Ti2ZrC (C2/m)

This crystal was derived from Ti2NbC (C2/m) by replacing Nb by Zr.

Structure relaxed by r2SCAN in our DFT code. Relaxed separately: the hybrid HSE06 (our DFT code).

Computing times, on virtual CPUs of a shared AMD EPYC server
Method | k-points | One run
r2SCAN (our DFT code) | 14×14×5 | 72 s on 1 CPU
r2SCAN (VASP) | 14×14×5 | not given
revTPSS (VASP) | 14×14×5 | not given
MS-B86bl (VASP) | 14×14×5 | not given
HSE06 (our DFT code) | 11×11×4 | 70 s on 2 CPUs
One run is the wall time to compute the 4-atom cell from scratch, at fixed geometry with those k-points, plus any analysis of its bands, orbitals and charges, which differs between methods.

The formation energy's elemental references include diamond-cubic C. The plasma energy is the unscreened one, from the bands' slopes on the Fermi surface, which was sampled on a fine grid of its own, and not on the k-mesh. It is not the plasmon's energy, which is shifted by transitions between bands. Among metals that have been measured, Drude fits to optical data mostly come within 10% of such values for simple and noble metals. They are up to about 40% lower for transition metals and their compounds, and lower still for strongly correlated ones. The mean over directions is a root mean square. The product ρλ of resistivity and mean free path follows from the Fermi surface alone, which was sampled on a fine grid of its own, and not on the k-mesh. It assumes one mean free path λ for all electrons, and gives neither ρ nor λ by itself. The smaller it is, the less resistivity a thin film's or wire's surfaces add. As a guide to real films it is rough: among metals that have been measured, fits to resistivity against thickness match it for some, and are larger for most, at times tenfold. The mean over directions is a harmonic one. HSE06 tends to make a metal's bands too wide and its moments too large, so a GGA is often nearer to measurement.

{"space_group": "C2/m (No. 12)", "abc_angstrom": [5.249, 3.113, 7.793], "angles": [90, 100.4, 90], "sites": [["C", "2c", 0, 0, 0.5], ["Ti", "4i", 0.6255, 0, 0.3504], ["Zr", "2a", 0, 0, 0]]}

At 0 K, r2SCAN finds it unstable, with imaginary vibration at the zone centre (down to 26i cm⁻¹), though local-orbital rev-vdW-DF2 in the program CP2K finds no imaginary vibration at the zone centre.

Formation energy (eV/atom): r2SCAN gives −0.543, HSE06 gives −0.524
Volume per atom (Å³): r2SCAN gives 15.66, HSE06 gives 15.50
Drude plasma energy (mean over directions), in eV: r2SCAN gives 3.56
Resistivity times mean free path, ρλ (mean over directions), in 10⁻¹⁶ Ω m²: r2SCAN gives 12.6

It has no band gap in r2SCAN, and the states at the Fermi level are mainly Ti d and Zr d. It has none in HSE06 either. The hybrid HISS in our DFT code has no result, as it relaxes the crystal to another structure. The machine-learned potential MACE-MPA-0 has no result, as it relaxes the crystal to another structure.